Relaxed structures: In6NP4As

Biaxial strain was applied to In6NP4As in the (0001) plane. Positive strain is tensile. Indices refer to the conventional cell of the ordered crystal (R3). The atoms and the rest of the lattice relaxed, so that the only stress is the imposed one.

In6NP4As (R3), relaxed in LDA (CP2K):
{"group": "R3", "cell": {"a": 6.989, "c": 19.845}, "sites": [["As", "3a", 0, 0, 0.9676], ["In", "3a", 0, 0, 0.157], ["In", "3a", 0, 0, 0.5137], ["In", "3a", 0, 0, 0.8386], ["In", "9b", 0.0489, 0.6865, 0.3299], ["N", "3a", 0, 0, 0.6252], ["P", "3a", 0, 0, 0.2848], ["P", "9b", 0.003, 0.6556, 0.1244]]}

In6NP4As (R3), -2% biaxial strain in the (0001) plane, relaxed in r2SCAN (our DFT code):
{"group": "R3", "cell": {"a": 6.925, "c": 20.273}, "sites": [["As", "3a", 0, 0, 0.9654], ["In", "3a", 0, 0, 0.1576], ["In", "3a", 0, 0, 0.5157], ["In", "3a", 0, 0, 0.8385], ["In", "9b", 0.0481, 0.6871, 0.331], ["N", "3a", 0, 0, 0.6254], ["P", "3a", 0, 0, 0.2837], ["P", "9b", 0.0049, 0.6556, 0.1236]]}

In6NP4As (R3), -2% biaxial strain in the (0001) plane, relaxed in PBEsol (our DFT code):
{"group": "R3", "cell": {"a": 6.894, "c": 20.191}, "sites": [["As", "3a", 0, 0, 0.9666], ["In", "3a", 0, 0, 0.1565], ["In", "3a", 0, 0, 0.5161], ["In", "3a", 0, 0, 0.8394], ["In", "9b", 0.0494, 0.6889, 0.3309], ["N", "3a", 0, 0, 0.6254], ["P", "3a", 0, 0, 0.2827], ["P", "9b", 0.005, 0.6545, 0.1235]]}

In6NP4As (R3), -2% biaxial strain in the (0001) plane, relaxed in r2SCAN+rVV10 (our DFT code):
{"group": "R3", "cell": {"a": 6.898, "c": 20.213}, "sites": [["As", "3a", 0, 0, 0.966], ["In", "3a", 0, 0, 0.1569], ["In", "3a", 0, 0, 0.5161], ["In", "3a", 0, 0, 0.8391], ["In", "9b", 0.0488, 0.6881, 0.331], ["N", "3a", 0, 0, 0.6254], ["P", "3a", 0, 0, 0.283], ["P", "9b", 0.0052, 0.6549, 0.1235]]}

In6NP4As (R3), -2% biaxial strain in the (0001) plane, relaxed in LDA (CP2K):
{"group": "R3", "cell": {"a": 6.849, "c": 20.086}, "sites": [["As", "3a", 0, 0, 0.9665], ["In", "3a", 0, 0, 0.1566], ["In", "3a", 0, 0, 0.516], ["In", "3a", 0, 0, 0.8395], ["In", "9b", 0.0489, 0.6887, 0.331], ["N", "3a", 0, 0, 0.6253], ["P", "3a", 0, 0, 0.2827], ["P", "9b", 0.005, 0.6544, 0.1235]]}

In6NP4As (R3), -1% biaxial strain in the (0001) plane, relaxed in r2SCAN (our DFT code):
{"group": "R3", "cell": {"a": 6.996, "c": 20.158}, "sites": [["As", "3a", 0, 0, 0.9659], ["In", "3a", 0, 0, 0.1578], ["In", "3a", 0, 0, 0.5146], ["In", "3a", 0, 0, 0.8381], ["In", "9b", 0.0482, 0.686, 0.3304], ["N", "3a", 0, 0, 0.6253], ["P", "3a", 0, 0, 0.2847], ["P", "9b", 0.0039, 0.6561, 0.1241]]}

In6NP4As (R3), -1% biaxial strain in the (0001) plane, relaxed in PBEsol (our DFT code):
{"group": "R3", "cell": {"a": 6.964, "c": 20.07}, "sites": [["As", "3a", 0, 0, 0.0329], ["In", "3a", 0, 0, 0.161], ["In", "3a", 0, 0, 0.4851], ["In", "3a", 0, 0, 0.8432], ["In", "9b", 0.021, 0.7161, 0.3363], ["N", "3a", 0, 0, 0.3747], ["P", "3a", 0, 0, 0.7161], ["P", "9b", 0.0155, 0.6782, 0.2094]]}

In6NP4As (R3), -1% biaxial strain in the (0001) plane, relaxed in r2SCAN+rVV10 (our DFT code):
{"group": "R3", "cell": {"a": 6.968, "c": 20.095}, "sites": [["As", "3a", 0, 0, 0.0335], ["In", "3a", 0, 0, 0.1614], ["In", "3a", 0, 0, 0.4851], ["In", "3a", 0, 0, 0.8429], ["In", "9b", 0.0203, 0.7154, 0.3362], ["N", "3a", 0, 0, 0.3747], ["P", "3a", 0, 0, 0.7159], ["P", "9b", 0.0152, 0.6778, 0.2094]]}

In6NP4As (R3), -1% biaxial strain in the (0001) plane, relaxed in LDA (CP2K):
{"group": "R3", "cell": {"a": 6.919, "c": 19.964}, "sites": [["As", "3a", 0, 0, 0.967], ["In", "3a", 0, 0, 0.1569], ["In", "3a", 0, 0, 0.5148], ["In", "3a", 0, 0, 0.839], ["In", "9b", 0.0489, 0.6875, 0.3305], ["N", "3a", 0, 0, 0.6252], ["P", "3a", 0, 0, 0.2838], ["P", "9b", 0.0039, 0.6551, 0.1239]]}

In6NP4As (R3), +1% biaxial strain in the (0001) plane, relaxed in r2SCAN (our DFT code):
{"group": "R3", "cell": {"a": 7.137, "c": 19.934}, "sites": [["As", "3a", 0, 0, 0.033], ["In", "3a", 0, 0, 0.1626], ["In", "3a", 0, 0, 0.4874], ["In", "3a", 0, 0, 0.8421], ["In", "9b", 0.0178, 0.715, 0.3372], ["N", "3a", 0, 0, 0.3748], ["P", "3a", 0, 0, 0.7135], ["P", "9b", 0.0119, 0.6766, 0.2084]]}

In6NP4As (R3), +1% biaxial strain in the (0001) plane, relaxed in PBEsol (our DFT code):
{"group": "R3", "cell": {"a": 7.105, "c": 19.832}, "sites": [["As", "3a", 0, 0, 0.0319], ["In", "3a", 0, 0, 0.1618], ["In", "3a", 0, 0, 0.4872], ["In", "3a", 0, 0, 0.8429], ["In", "9b", 0.0191, 0.7161, 0.3373], ["N", "3a", 0, 0, 0.3748], ["P", "3a", 0, 0, 0.7142], ["P", "9b", 0.0127, 0.6772, 0.2084]]}

In6NP4As (R3), +1% biaxial strain in the (0001) plane, relaxed in r2SCAN+rVV10 (our DFT code):
{"group": "R3", "cell": {"a": 7.109, "c": 19.863}, "sites": [["As", "3a", 0, 0, 0.0325], ["In", "3a", 0, 0, 0.1621], ["In", "3a", 0, 0, 0.4872], ["In", "3a", 0, 0, 0.8426], ["In", "9b", 0.0185, 0.7156, 0.3372], ["N", "3a", 0, 0, 0.3748], ["P", "3a", 0, 0, 0.7139], ["P", "9b", 0.0125, 0.677, 0.2084]]}

In6NP4As (R3), +1% biaxial strain in the (0001) plane, relaxed in LDA (CP2K):
{"group": "R3", "cell": {"a": 7.059, "c": 19.727}, "sites": [["As", "3a", 0, 0, 0.9681], ["In", "3a", 0, 0, 0.1571], ["In", "3a", 0, 0, 0.5127], ["In", "3a", 0, 0, 0.8383], ["In", "9b", 0.049, 0.6857, 0.3294], ["N", "3a", 0, 0, 0.6252], ["P", "3a", 0, 0, 0.2857], ["P", "9b", 0.0021, 0.656, 0.1249]]}

In6NP4As (R3), +2% biaxial strain in the (0001) plane, relaxed in r2SCAN (our DFT code):
{"group": "R3", "cell": {"a": 7.208, "c": 19.825}, "sites": [["As", "3a", 0, 0, 0.9675], ["In", "3a", 0, 0, 0.158], ["In", "3a", 0, 0, 0.5117], ["In", "3a", 0, 0, 0.837], ["In", "9b", 0.0485, 0.6837, 0.329], ["N", "3a", 0, 0, 0.6252], ["P", "3a", 0, 0, 0.2874], ["P", "9b", 0.0013, 0.6571, 0.1254]]}

In6NP4As (R3), +2% biaxial strain in the (0001) plane, relaxed in PBEsol (our DFT code):
{"group": "R3", "cell": {"a": 7.175, "c": 19.705}, "sites": [["As", "3a", 0, 0, 0.0314], ["In", "3a", 0, 0, 0.1624], ["In", "3a", 0, 0, 0.4882], ["In", "3a", 0, 0, 0.8429], ["In", "9b", 0.0182, 0.7161, 0.3378], ["N", "3a", 0, 0, 0.3748], ["P", "3a", 0, 0, 0.7132], ["P", "9b", 0.0113, 0.6766, 0.2079]]}

In6NP4As (R3), +2% biaxial strain in the (0001) plane, relaxed in r2SCAN+rVV10 (our DFT code):
{"group": "R3", "cell": {"a": 7.179, "c": 19.749}, "sites": [["As", "3a", 0, 0, 0.0319], ["In", "3a", 0, 0, 0.1625], ["In", "3a", 0, 0, 0.4882], ["In", "3a", 0, 0, 0.8425], ["In", "9b", 0.0176, 0.7157, 0.3378], ["N", "3a", 0, 0, 0.3748], ["P", "3a", 0, 0, 0.7129], ["P", "9b", 0.0113, 0.6766, 0.208]]}

In6NP4As (R3), +2% biaxial strain in the (0001) plane, relaxed in LDA (CP2K):
{"group": "R3", "cell": {"a": 7.129, "c": 19.603}, "sites": [["As", "3a", 0, 0, 0.9686], ["In", "3a", 0, 0, 0.1571], ["In", "3a", 0, 0, 0.5117], ["In", "3a", 0, 0, 0.8377], ["In", "9b", 0.049, 0.6849, 0.3289], ["N", "3a", 0, 0, 0.6252], ["P", "3a", 0, 0, 0.2867], ["P", "9b", 0.0013, 0.6566, 0.1254]]}

In6NP4As (R3), +2% biaxial strain in the (0001) plane, other dimensions held, relaxed in r2SCAN (our DFT code):
{"group": "R3", "cell": {"a": 7.208, "c": 20.045}, "sites": [["As", "3a", 0, 0, 0.9664], ["In", "3a", 0, 0, 0.1586], ["In", "3a", 0, 0, 0.5123], ["In", "3a", 0, 0, 0.8368], ["In", "9b", 0.0481, 0.6834, 0.3293], ["N", "3a", 0, 0, 0.6252], ["P", "3a", 0, 0, 0.2872], ["P", "9b", 0.0016, 0.6573, 0.1252]]}

In6NP4As (R3), +2% biaxial strain in the (0001) plane, other dimensions held, relaxed in PBEsol (our DFT code):
{"group": "R3", "cell": {"a": 7.175, "c": 19.949}, "sites": [["As", "3a", 0, 0, 0.0326], ["In", "3a", 0, 0, 0.1626], ["In", "3a", 0, 0, 0.4875], ["In", "3a", 0, 0, 0.8422], ["In", "9b", 0.0179, 0.7156, 0.3374], ["N", "3a", 0, 0, 0.3748], ["P", "3a", 0, 0, 0.7134], ["P", "9b", 0.0116, 0.6765, 0.2082]]}

In6NP4As (R3), +2% biaxial strain in the (0001) plane, other dimensions held, relaxed in r2SCAN+rVV10 (our DFT code):
{"group": "R3", "cell": {"a": 7.179, "c": 19.979}, "sites": [["As", "3a", 0, 0, 0.033], ["In", "3a", 0, 0, 0.1627], ["In", "3a", 0, 0, 0.4875], ["In", "3a", 0, 0, 0.8418], ["In", "9b", 0.0173, 0.7153, 0.3374], ["N", "3a", 0, 0, 0.3748], ["P", "3a", 0, 0, 0.7132], ["P", "9b", 0.0115, 0.6764, 0.2083]]}

In6NP4As (R3), +2% biaxial strain in the (0001) plane, other dimensions held, relaxed in LDA (CP2K):
{"group": "R3", "cell": {"a": 7.129, "c": 19.846}, "sites": [["As", "3a", 0, 0, 0.9674], ["In", "3a", 0, 0, 0.1578], ["In", "3a", 0, 0, 0.5124], ["In", "3a", 0, 0, 0.8375], ["In", "9b", 0.0485, 0.6845, 0.3294], ["N", "3a", 0, 0, 0.6252], ["P", "3a", 0, 0, 0.2864], ["P", "9b", 0.0017, 0.6567, 0.125]]}
